Relaxed structures: Ge2Si

In Ge2Si, every Si atom was replaced by C or Sn. Each began in the structure of Ge2Si, and the atoms and the lattice relaxed within its symmetry.

Ge2Si (P-3m1), relaxed in PBE (our DFT code):
{"group": "P-3m1", "cell": {"a": 3.996, "c": 9.787}, "sites": [["Ge", "2c", 0, 0, 0.1276], ["Ge", "2d", "1/3", "2/3", 0.4559], ["Si", "2d", "1/3", "2/3", 0.2085]]}

Ge2Si (P-3m1), relaxed in optB86b-vdW (VASP):
{"group": "P-3m1", "cell": {"a": 3.969, "c": 9.723}, "sites": [["Ge", "2c", 0, 0, 0.1274], ["Ge", "2d", "1/3", "2/3", 0.456], ["Si", "2d", "1/3", "2/3", 0.2084]]}

Ge2Si (P-3m1), relaxed in r2SCAN (our DFT code):
{"group": "P-3m1", "cell": {"a": 3.951, "c": 9.676}, "sites": [["Ge", "2c", 0, 0, 0.1273], ["Ge", "2d", "1/3", "2/3", 0.4561], ["Si", "2d", "1/3", "2/3", 0.2084]]}

Ge2Si (P-3m1), relaxed in LDA (CP2K):
{"group": "P-3m1", "cell": {"a": 3.901, "c": 9.555}, "sites": [["Ge", "2c", 0, 0, 0.1271], ["Ge", "2d", "1/3", "2/3", 0.4564], ["Si", "2d", "1/3", "2/3", 0.2084]]}

Ge2C (P-3m1), relaxed in PBE (our DFT code):
{"group": "P-3m1", "cell": {"a": 3.506, "c": 8.921}, "sites": [["C", "2d", "1/3", "2/3", 0.2109], ["Ge", "2c", 0, 0, 0.1404], ["Ge", "2d", "1/3", "2/3", 0.4353]]}

Ge2C (P-3m1), relaxed in r2SCAN (our DFT code):
{"group": "P-3m1", "cell": {"a": 3.477, "c": 8.789}, "sites": [["C", "2d", "1/3", "2/3", 0.2113], ["Ge", "2c", 0, 0, 0.1405], ["Ge", "2d", "1/3", "2/3", 0.4372]]}

Ge2Sn (P-3m1), relaxed in PBE (our DFT code):
{"group": "P-3m1", "cell": {"a": 4.292, "c": 10.549}, "sites": [["Ge", "2c", 0, 0, 0.1179], ["Ge", "2d", "1/3", "2/3", 0.4635], ["Sn", "2d", "1/3", "2/3", 0.208]]}

Ge2Sn (P-3m1), relaxed in optB86b-vdW (VASP):
{"group": "P-3m1", "cell": {"a": 4.253, "c": 10.46}, "sites": [["Ge", "2c", 0, 0, 0.1179], ["Ge", "2d", "1/3", "2/3", 0.4636], ["Sn", "2d", "1/3", "2/3", 0.2082]]}

Ge2Sn (P-3m1), relaxed in r2SCAN (our DFT code):
{"group": "P-3m1", "cell": {"a": 4.234, "c": 10.388}, "sites": [["Ge", "2c", 0, 0, 0.118], ["Ge", "2d", "1/3", "2/3", 0.4635], ["Sn", "2d", "1/3", "2/3", 0.2076]]}

Ge2Sn (P-3m1), relaxed in LDA (CP2K):
{"group": "P-3m1", "cell": {"a": 4.161, "c": 10.206}, "sites": [["Ge", "2c", 0, 0, 0.1185], ["Ge", "2d", "1/3", "2/3", 0.4634], ["Sn", "2d", "1/3", "2/3", 0.2078]]}
